Magnetic moments of Li3Cr2FeO6 (C2/m)

The starting structure is Materials Project mp-755051.

VASP relaxed the atoms and the lattice in PBE+U, with PBE PAW potentials (Li_sv, O, Cr_pv, Fe_pv), a 520 eV cutoff, Gaussian smearing of 0.05 eV, U = 3.7 eV on Cr d, U = 5.3 eV on Fe d and 8×4×2 k-points along the computed cell's own vectors. r2SCAN was run once at that geometry, with no U, from the same starting spins. Its potential for Cr has the 3p shell in the core. The spins are collinear and spin–orbit coupling is left out, so no moment has an orbital part. An atom's moment is the part within a sphere round it, so the atoms' moments needn't add up to the cell's. In a test, such moments on V to Ni lay typically 0.2 to 0.4 μB from measured ordered moments. In a test, a search of spin orders like the one below ended with antiparallel spins for three in four known antiferromagnets, and with parallel ones for seven in eight ferromagnets.

Computing times, on virtual CPUs of a shared Intel Xeon server
Method | k-points | Work | Runs | Total CPU time
PBE+U (VASP) | 8×4×2 | 1 cell of 24 atoms, relaxed | 8 | 5.3 h
r2SCAN (VASP) | 8×4×2 | 1 cell of 24 atoms, fixed geometry | 1 | 98 min
A total includes any relaxation, mostly from another method's geometry, and further runs for band edges, spin states, other properties or references, whose cells and meshes can differ.

The PBE+U formation energy is against the pure elements, each relaxed by the same method but with no U on Cr or Fe. It includes the fitted corrections of Wang et al. (2021) that the Materials Project uses: −0.687 eV for each O, −1.999 eV for each Cr and −2.256 eV for each Fe. In a test on known compounds, such values lay typically 0.05 eV per atom from measured enthalpies, and over 0.18 in one case of ten. It doesn't show whether the crystal is stable against other compounds.

The crystal is monoclinic (C2/m). Its 24-atom cell in fractional coordinates:
a, b, c = 2.97, 5.948, 12.868 Å; α, β, γ = 77.11°, 90°, 90°
Li 0 0 0
Li 0 0.3345 0.3327
Li 0.5 0.1655 0.1673
Li 0.5 0.5 0.5
Li 0.5 0.8345 0.8327
Li 0 0.6655 0.6673
O 0.5 0.0641 0.3368
O 0 0.8978 0.1715
O 0 0.4359 0.1632
O 0.5 0.7347 0.0049
O 0 0.7653 0.4951
O 0.5 0.6022 0.3285
O 0 0.5641 0.8368
O 0.5 0.3978 0.6715
O 0.5 0.9359 0.6632
O 0 0.2347 0.5049
O 0.5 0.2653 0.9951
O 0 0.1022 0.8285
Cr 0 0.8326 0.3332
Cr 0.5 0.6674 0.1668
Cr 0.5 0.3326 0.8332
Cr 0 0.1674 0.6668
Fe 0 0.5 0
Fe 0.5 0 0.5

Spin moments in μB, in the same order of atoms:
PBE+U: 0.00 0.00 0.00 0.00 0.00 0.00 −0.10 0.00 0.10 0.19 −0.19 0.00 0.10 0.00 −0.10 −0.19 0.19 0.00 2.92 −2.92 −2.92 2.92 4.26 −4.26
r2SCAN: 0.00 0.00 0.00 0.00 0.00 0.00 −0.10 −0.01 0.10 0.22 −0.22 0.01 0.10 0.01 −0.10 −0.22 0.22 −0.01 2.84 −2.84 −2.84 2.84 4.08 −4.08

Property | Method and value
Net spin moment of the 24-atom cell | PBE+U gives 0.00 μB, r2SCAN gives 0.00 μB
Formation energy | PBE+U gives −2.263 eV/atom
Volume | PBE+U gives 9.23 Å³ per atom

In PBE+U the state given has antiparallel spins that cancel, and a gap at the computed k-points. Its spins started with sizes of 4 μB on Cr and 5 μB on Fe. The cell was doubled to hold this order. The crystal was first relaxed from a start with parallel spins, and two other patterns of signs were then tried at that geometry. The lower lay 30 meV per atom of Cr or Fe below the first state, so it was relaxed in its turn and is the one given. The first had parallel spins, with a net moment of 22.00 μB for this cell. An order that wasn't tried may lie lower. The relaxation kept the symmetry of the atoms and their starting spins. Any distortions of under 0.02 Å were then averaged out.